Crystal record: H8Co3P2O12 (P21/c)

This crystal was built from H8Fe3P2O12 (P21/c) by replacing Fe by Co.

Method
Structure relaxed by HSE06 in our DFT code. Relaxed separately: r2SCAN (our DFT code) and the machine-learned potential CHGNet 0.3.0.

Computing times, on virtual CPUs of a shared AMD EPYC server
Method | k-points | One run
HSE06 (our DFT code) | 2×4×2 | 5.3 min on 6 CPUs
r2SCAN (our DFT code) | 3×5×2 | 1.9 min on 4 CPUs
r2SCAN+rVV10 (our DFT code) | 3×5×2 | 2.1 min on 2 CPUs
TPSSh (VASP) | 2×3×1 | not given
CHGNet 0.3.0 | n/a | under 1 s on 1 CPU
PBEsol+DMFT (w2dynamics) | 8×4×4 | not given
One run is the wall time to compute the 50-atom cell from scratch, at fixed geometry with those k-points, plus any analysis of its bands, orbitals and charges, which differs between methods. Semilocal runs correct the energies, forces and stresses of HSE06 (our DFT code) for a coarse k-mesh, and a single run's time leaves them out. DMFT's k-points and times are for primitive cells, which can have fewer atoms, and one run covers its bands and all the iterations of its loop.

The formation energy's elemental references include orthorhombic P. The HSE06 k-mesh is coarse, which can put its gap about 0.05 eV off. Bulk H8Co3P2O12 was computed with parallel spins. At its relaxed geometry under PBEsol, the lower of two antiparallel starts ends within 15 meV per magnetic atom, so the true order is left open.

Properties
Property | HSE06 | r2SCAN | CHGNet 0.3.0
Band gap (eV) | 4.73 | 1.62 | n/a
Formation energy (eV/atom) | −1.604 | −1.502 | n/a
Spin moment per atom (μB) | 0.36 | 0.36 | n/a
Volume per atom (Å³) | 8.79 | 8.61 | 8.96

PBEsol in our DFT code disagrees on the band gap, giving 0.21 eV. Dynamical mean-field theory (PBEsol+DMFT in w2dynamics; U = 8.1 eV and J = 0.88 eV on Co d; a static U of 8 eV on O p and 2 eV on P p) describes the paramagnet at 600 K. Such results depend on U and J, and a gap is typically 0.6 eV off. The paramagnet is an insulator, whose states are 85% Co d just below the gap and 93% just above. It has a gap of about 5.6 eV and unscreened d moments of up to 2.9 μB.

Stability
At 0 K, HSE06 finds no imaginary vibration at the zone centre.

Structure
data_H8Co3P2O12
_symmetry_space_group_name_H-M 'P21/c'
_symmetry_Int_Tables_number 14
_cell_length_a 9.191
_cell_length_b 4.63
_cell_length_c 10.503
_cell_angle_alpha 90
_cell_angle_beta 100.47
_cell_angle_gamma 90
loop_
_atom_site_label
_atom_site_fract_x
_atom_site_fract_y
_atom_site_fract_z
H1 0.0614 0.5743 0.1441
H2 0.0895 0.7976 0.26
H3 0.3918 0.4383 0.3272
H4 0.5539 0.2149 0.0949
O1 0.1989 0.2133 0.034
O2 0.9053 0.3473 0.0925
O3 0.289 0.1439 0.3301
O4 0.3582 0.6527 0.0325
O5 0.102 0.7666 0.1681
O6 0.544 0.111 0.1747
P1 0.2368 0.0303 0.4516
Co1 0 0 0
Co2 0.3277 0.9372 0.1682